Crystal record: Ba3Co2MoO9 (P63/mmc)

The starting structure is that of Ba3Cr2MoO9 (P63/mmc), with Cr replaced by Co.

Method
VASP relaxed the atoms and the lattice in PBE+U, with PBE PAW potentials (O, Co, Mo_pv, Ba_sv_GW), a 520 eV cutoff, Gaussian smearing of 0.05 eV, U = 3.32 eV on Co d, U = 4.38 eV on Mo d and 5×5×2 k-points along the computed cell's own vectors. r2SCAN was run once at that geometry, with no U, from the same starting spins. The spins are collinear and spin–orbit coupling is left out, so no moment has an orbital part. An atom's moment is the part within a sphere round it, so the atoms' moments needn't add up to the cell's.

Computing times, on virtual CPUs of a shared server
Method | k-points | Work | Runs | Total CPU time
PBE+U (VASP) | 5×5×2 | 1 cell of 30 atoms, relaxed | 15 | 14 h
r2SCAN (VASP) | 5×5×2 | 1 cell of 30 atoms, fixed geometry | 1 | 80 min
A total includes any relaxation, mostly from another method's geometry, and further runs for band edges, spin states, other properties or references, whose cells and meshes can differ.

The PBE+U formation energy is against the pure elements, each relaxed by the same method but with no U on Co or Mo. It includes the fitted corrections of Wang et al. (2021) that the Materials Project uses: −0.687 eV for each O, −1.638 eV for each Co and −3.202 eV for each Mo. In a test on known compounds, such values lay typically 0.05 eV per atom from measured enthalpies, and over 0.18 in one case of ten. It doesn't show whether the crystal is stable against other compounds.

Structure
The crystal is hexagonal (P63/mmc). Its 30-atom cell in POSCAR format:
Ba3Co2MoO9
1.0
5.6638 0 0
-2.8319 4.905 0
0 0 13.947
O Co Mo Ba
18 4 2 6
Direct
0.4786 0.9571 0.75
0.4786 0.5214 0.75
0.0429 0.5214 0.75
0.5214 0.0429 0.25
0.5214 0.4786 0.25
0.9571 0.4786 0.25
0.8374 0.6748 0.4209
0.8374 0.1626 0.4209
0.3252 0.1626 0.4209
0.1626 0.3252 0.5791
0.1626 0.8374 0.5791
0.6748 0.8374 0.5791
0.1626 0.3252 0.9209
0.1626 0.8374 0.9209
0.6748 0.8374 0.9209
0.8374 0.6748 0.0791
0.8374 0.1626 0.0791
0.3252 0.1626 0.0791
0.3333 0.6667 0.6603
0.6667 0.3333 0.1603
0.6667 0.3333 0.3397
0.3333 0.6667 0.8397
0 0 0.5
0 0 0
0 0 0.75
0 0 0.25
0.6667 0.3333 0.5983
0.3333 0.6667 0.4017
0.3333 0.6667 0.0983
0.6667 0.3333 0.9017

Spin moments in μB, in the same order of atoms:
PBE+U: 0.00 0.00 0.00 0.00 0.00 0.00 0.00 0.00 0.00 0.00 0.00 0.00 0.00 0.00 0.00 0.00 0.00 0.00 0.00 0.00 0.00 0.00 0.00 0.00 0.00 0.00 0.00 0.00 0.00 0.00
r2SCAN: 0.00 0.00 0.00 0.00 0.00 0.00 0.00 0.00 0.00 0.00 0.00 0.00 0.00 0.00 0.00 0.00 0.00 0.00 0.00 0.00 0.00 0.00 0.00 0.00 0.00 0.00 0.00 0.00 0.00 0.00

Results
Net spin moment of the 30-atom cell: PBE+U gives 0.00 μB, r2SCAN gives 0.00 μB
Formation energy: PBE+U gives −2.366 eV/atom
Volume: PBE+U gives 12.92 Å³ per atom

In PBE+U the state given has no atom with a moment of 0.1 μB or more, and a gap at the computed k-points. Its spins started with sizes of 0.6 μB on Co and 1 μB on Mo. The crystal was first relaxed from a start with parallel spins, and two other patterns of signs were then tried at that geometry. Both ended with much the same moments as the first. An order that wasn't tried may lie lower. The same was done from high starting moments on Co, which ended 34 meV per atom higher, with up to 3.0 μB on Co. The relaxation kept the symmetry of the atoms and their starting spins. Any distortions of under 0.02 Å were then averaged out.